Crystal record: CaNiSi3 (I4mm)

CaNiSi3 was modelled from CaPtSi3 (I4mm) by replacing Pt by Ni.

Method
We optimised the atoms and lattice with plane-wave r2SCAN in our DFT code, keeping the symmetry. For comparison we relaxed it with PBEsol (our DFT code).

Computing times, on virtual CPUs of a shared Intel Xeon server
Method | k-points | One run
r2SCAN (our DFT code) | 9×9×9 | 65 s on 1 CPU
PBEsol (our DFT code) | 9×9×9 | 41 s on 1 CPU
MS0 (VASP) | 9×9×9 | not given
r2SCAN+SOC (our DFT code) | 9×9×9 | 2.3 min on 1 CPU
HSE06 (our DFT code) | 7×7×7 | 98 s on 2 CPUs
One run is the wall time to compute the 5-atom cell from scratch, at fixed geometry with those k-points, plus any analysis of its bands, orbitals and charges, which differs between methods.

The properties listed below are for a state with no moment on Ni. The plasma energy is the unscreened one, from the bands' slopes on the Fermi surface, which was sampled on a fine grid of its own, and not on the k-mesh. It is not the plasmon's energy, which is shifted by transitions between bands. Among metals that have been measured, Drude fits to optical data mostly come within 10% of such values for simple and noble metals. They are up to about 40% lower for transition metals and their compounds, and lower still for strongly correlated ones. The mean over directions is a root mean square. The resistivity is only the part that phonons cause in a perfect, ordered crystal, by the Boltzmann equation with harmonic phonons and no thermal expansion. In tests, half of 74 compounds measured 1.1 to 2 times r2SCAN's value, or 1.2 to 2.1 times PBEsol's, in part from their defects. A quarter measured more, carbides often several times as much, and a few about a third less than was computed. The mean over directions is the inverse of the mean conductivity, and is near a polycrystal's value.

Properties
Formation energy (eV/atom): r2SCAN gives −0.489, PBEsol gives −0.568
Volume per atom (Å³): r2SCAN gives 15.93, PBEsol gives 15.73
Resistivity from phonons at 300 K (mean over directions), in μΩ cm: r2SCAN gives 18.5, PBEsol gives 17.0
Drude plasma energy (mean over directions), in eV: r2SCAN gives 4.87, PBEsol gives 4.87

It has no band gap in r2SCAN. It has none in HSE06 either.

Stability
At 0 K, r2SCAN finds no imaginary vibration in a supercell of 135 atoms.

Structure
The crystal is tetragonal (I4mm). Its primitive cell in POSCAR format:
CaNiSi3
1.0
0 -4.061 0
-4.061 0 0
2.0305 -2.0305 -4.8295
Si Ca Ni
3 1 1
Direct
0.5901 0.4099 0.8199
0.747 0.753 0.5061
0.247 0.253 0.5061
0.9989 0.0011 0.0022
0.3556 0.6444 0.2887